Relaxed structures: Ag2AlGaSe4

The Al and Ag atoms of Ag2AlGaSe4 were arranged in different patterns on the sites that they share. All patterns used one cell of 16 atoms with 6 of these sites, and the atoms and the lattice relaxed.

Ag2AlGaSe4 (I-42m), relaxed in PBE:
{"group": "I-42m", "cell": {"a": 5.666, "c": 12.699}, "sites": [["Ag", "4d", 0, 0.5, 0.25], ["Al", "2b", 0, 0, 0.5], ["Ga", "2a", 0, 0, 0], ["Se", "8i", 0.2475, 0.2475, 0.6124]]}
